Relaxed structures: TiPt2S3Se3

Biaxial strain was applied to TiPt2S3Se3 in the (0001) plane. Positive strain is tensile. The atoms and the rest of the lattice relaxed, so that the only stress is the imposed one.

TiPt2S3Se3 (P3m1), relaxed in r2SCAN+D3(BJ) (our DFT code):
{"group": "P3m1", "cell": {"a": 3.581, "c": 16.665}, "sites": [["Pt", "1a", 0, 0, 0.0072], ["Pt", "1a", 0, 0, 0.662], ["S", "1b", "1/3", "2/3", 0.081], ["S", "1c", "2/3", "1/3", 0.2485], ["S", "1c", "2/3", "1/3", 0.5882], ["Se", "1b", "1/3", "2/3", 0.4182], ["Se", "1b", "1/3", "2/3", 0.7437], ["Se", "1c", "2/3", "1/3", 0.9256], ["Ti", "1a", 0, 0, 0.3256]]}

TiPt2S3Se3 (P3m1), relaxed in rVV10 (our DFT code):
{"group": "P3m1", "cell": {"a": 3.654, "c": 16.461}, "sites": [["Pt", "1a", 0, 0, 0.0058], ["Pt", "1a", 0, 0, 0.6626], ["S", "1b", "1/3", "2/3", 0.0819], ["S", "1c", "2/3", "1/3", 0.248], ["S", "1c", "2/3", "1/3", 0.5866], ["Se", "1b", "1/3", "2/3", 0.421], ["Se", "1b", "1/3", "2/3", 0.747], ["Se", "1c", "2/3", "1/3", 0.9216], ["Ti", "1a", 0, 0, 0.3255]]}

TiPt2S3Se3 (P3m1), relaxed in optB88-vdW (CP2K):
{"group": "P3m1", "cell": {"a": 3.627, "c": 16.822}, "sites": [["Pt", "1a", 0, 0, 0.0097], ["Pt", "1a", 0, 0, 0.6598], ["S", "1b", "1/3", "2/3", 0.0841], ["S", "1c", "2/3", "1/3", 0.2485], ["S", "1c", "2/3", "1/3", 0.5854], ["Se", "1b", "1/3", "2/3", 0.418], ["Se", "1b", "1/3", "2/3", 0.7431], ["Se", "1c", "2/3", "1/3", 0.9265], ["Ti", "1a", 0, 0, 0.3248]]}

TiPt2S3Se3 (P3m1), -1.5% biaxial strain in the (0001) plane, relaxed in r2SCAN+D3(BJ) (our DFT code):
{"group": "P3m1", "cell": {"a": 3.527, "c": 17.005}, "sites": [["Pt", "1a", 0, 0, 0.0089], ["Pt", "1a", 0, 0, 0.6608], ["S", "1b", "1/3", "2/3", 0.0828], ["S", "1c", "2/3", "1/3", 0.2483], ["S", "1c", "2/3", "1/3", 0.5869], ["Se", "1b", "1/3", "2/3", 0.4172], ["Se", "1b", "1/3", "2/3", 0.7429], ["Se", "1c", "2/3", "1/3", 0.9269], ["Ti", "1a", 0, 0, 0.3252]]}

TiPt2S3Se3 (P3m1), -1.5% biaxial strain in the (0001) plane, relaxed in rVV10 (our DFT code):
{"group": "P3m1", "cell": {"a": 3.599, "c": 16.838}, "sites": [["Pt", "1a", 0, 0, 0.008], ["Pt", "1a", 0, 0, 0.661], ["S", "1b", "1/3", "2/3", 0.0838], ["S", "1c", "2/3", "1/3", 0.2478], ["S", "1c", "2/3", "1/3", 0.5852], ["Se", "1b", "1/3", "2/3", 0.4198], ["Se", "1b", "1/3", "2/3", 0.7457], ["Se", "1c", "2/3", "1/3", 0.9235], ["Ti", "1a", 0, 0, 0.3252]]}

TiPt2S3Se3 (P3m1), -1.5% biaxial strain in the (0001) plane, relaxed in optB88-vdW (CP2K):
{"group": "P3m1", "cell": {"a": 3.573, "c": 17.186}, "sites": [["Pt", "1a", 0, 0, 0.011], ["Pt", "1a", 0, 0, 0.659], ["S", "1b", "1/3", "2/3", 0.0853], ["S", "1c", "2/3", "1/3", 0.2484], ["S", "1c", "2/3", "1/3", 0.5847], ["Se", "1b", "1/3", "2/3", 0.417], ["Se", "1b", "1/3", "2/3", 0.7426], ["Se", "1c", "2/3", "1/3", 0.9275], ["Ti", "1a", 0, 0, 0.3246]]}

TiPt2S3Se3 (P3m1), -3% biaxial strain in the (0001) plane, relaxed in r2SCAN+D3(BJ) (our DFT code):
{"group": "P3m1", "cell": {"a": 3.474, "c": 17.331}, "sites": [["Pt", "1a", 0, 0, 0.0106], ["Pt", "1a", 0, 0, 0.6596], ["S", "1b", "1/3", "2/3", 0.0846], ["S", "1c", "2/3", "1/3", 0.248], ["S", "1c", "2/3", "1/3", 0.5855], ["Se", "1b", "1/3", "2/3", 0.4164], ["Se", "1b", "1/3", "2/3", 0.7423], ["Se", "1c", "2/3", "1/3", 0.928], ["Ti", "1a", 0, 0, 0.3249]]}

TiPt2S3Se3 (P3m1), -3% biaxial strain in the (0001) plane, relaxed in rVV10 (our DFT code):
{"group": "P3m1", "cell": {"a": 3.544, "c": 17.22}, "sites": [["Pt", "1a", 0, 0, 0.0099], ["Pt", "1a", 0, 0, 0.6599], ["S", "1b", "1/3", "2/3", 0.0855], ["S", "1c", "2/3", "1/3", 0.2475], ["S", "1c", "2/3", "1/3", 0.5843], ["Se", "1b", "1/3", "2/3", 0.4185], ["Se", "1b", "1/3", "2/3", 0.7449], ["Se", "1c", "2/3", "1/3", 0.925], ["Ti", "1a", 0, 0, 0.3246]]}

TiPt2S3Se3 (P3m1), -3% biaxial strain in the (0001) plane, relaxed in optB88-vdW (CP2K):
{"group": "P3m1", "cell": {"a": 3.518, "c": 17.531}, "sites": [["Pt", "1a", 0, 0, 0.0127], ["Pt", "1a", 0, 0, 0.658], ["S", "1b", "1/3", "2/3", 0.087], ["S", "1c", "2/3", "1/3", 0.248], ["S", "1c", "2/3", "1/3", 0.5836], ["Se", "1b", "1/3", "2/3", 0.416], ["Se", "1b", "1/3", "2/3", 0.742], ["Se", "1c", "2/3", "1/3", 0.9287], ["Ti", "1a", 0, 0, 0.3241]]}

TiPt2S3Se3 (P3m1), -4.5% biaxial strain in the (0001) plane, relaxed in r2SCAN+D3(BJ) (our DFT code):
{"group": "P3m1", "cell": {"a": 3.42, "c": 17.639}, "sites": [["Pt", "1a", 0, 0, 0.0119], ["Pt", "1a", 0, 0, 0.6589], ["S", "1b", "1/3", "2/3", 0.0861], ["S", "1c", "2/3", "1/3", 0.2476], ["S", "1c", "2/3", "1/3", 0.5845], ["Se", "1b", "1/3", "2/3", 0.4157], ["Se", "1b", "1/3", "2/3", 0.7423], ["Se", "1c", "2/3", "1/3", 0.9284], ["Ti", "1a", 0, 0, 0.3246]]}

TiPt2S3Se3 (P3m1), -4.5% biaxial strain in the (0001) plane, relaxed in rVV10 (our DFT code):
{"group": "P3m1", "cell": {"a": 3.49, "c": 17.566}, "sites": [["Pt", "1a", 0, 0, 0.0116], ["Pt", "1a", 0, 0, 0.6588], ["S", "1b", "1/3", "2/3", 0.0873], ["S", "1c", "2/3", "1/3", 0.2472], ["S", "1c", "2/3", "1/3", 0.583], ["Se", "1b", "1/3", "2/3", 0.4174], ["Se", "1b", "1/3", "2/3", 0.7443], ["Se", "1c", "2/3", "1/3", 0.9261], ["Ti", "1a", 0, 0, 0.3243]]}

TiPt2S3Se3 (P3m1), -4.5% biaxial strain in the (0001) plane, relaxed in optB88-vdW (CP2K):
{"group": "P3m1", "cell": {"a": 3.464, "c": 17.856}, "sites": [["Pt", "1a", 0, 0, 0.0136], ["Pt", "1a", 0, 0, 0.6574], ["S", "1b", "1/3", "2/3", 0.0881], ["S", "1c", "2/3", "1/3", 0.2478], ["S", "1c", "2/3", "1/3", 0.5829], ["Se", "1b", "1/3", "2/3", 0.4152], ["Se", "1b", "1/3", "2/3", 0.7421], ["Se", "1c", "2/3", "1/3", 0.929], ["Ti", "1a", 0, 0, 0.3239]]}

TiPt2S3Se3 (P3m1), -4.5% biaxial strain in the (0001) plane, other dimensions held, relaxed in r2SCAN+D3(BJ) (our DFT code):
{"group": "P3m1", "cell": {"a": 3.42, "c": 16.666}, "sites": [["Pt", "1a", 0, 0, 0.0108], ["Pt", "1a", 0, 0, 0.6588], ["S", "1b", "1/3", "2/3", 0.0887], ["S", "1c", "2/3", "1/3", 0.2444], ["S", "1c", "2/3", "1/3", 0.5809], ["Se", "1b", "1/3", "2/3", 0.421], ["Se", "1b", "1/3", "2/3", 0.7465], ["Se", "1c", "2/3", "1/3", 0.9232], ["Ti", "1a", 0, 0, 0.3256]]}

TiPt2S3Se3 (P3m1), -4.5% biaxial strain in the (0001) plane, other dimensions held, relaxed in rVV10 (our DFT code):
{"group": "P3m1", "cell": {"a": 3.49, "c": 16.461}, "sites": [["Pt", "1a", 0, 0, 0.0101], ["Pt", "1a", 0, 0, 0.6589], ["S", "1b", "1/3", "2/3", 0.09], ["S", "1c", "2/3", "1/3", 0.2436], ["S", "1c", "2/3", "1/3", 0.5791], ["Se", "1b", "1/3", "2/3", 0.4235], ["Se", "1b", "1/3", "2/3", 0.7494], ["Se", "1c", "2/3", "1/3", 0.9198], ["Ti", "1a", 0, 0, 0.3257]]}

TiPt2S3Se3 (P3m1), -4.5% biaxial strain in the (0001) plane, other dimensions held, relaxed in optB88-vdW (CP2K):
{"group": "P3m1", "cell": {"a": 3.464, "c": 16.824}, "sites": [["Pt", "1a", 0, 0, 0.0126], ["Pt", "1a", 0, 0, 0.6574], ["S", "1b", "1/3", "2/3", 0.0909], ["S", "1c", "2/3", "1/3", 0.2444], ["S", "1c", "2/3", "1/3", 0.5791], ["Se", "1b", "1/3", "2/3", 0.4206], ["Se", "1b", "1/3", "2/3", 0.7467], ["Se", "1c", "2/3", "1/3", 0.9234], ["Ti", "1a", 0, 0, 0.325]]}
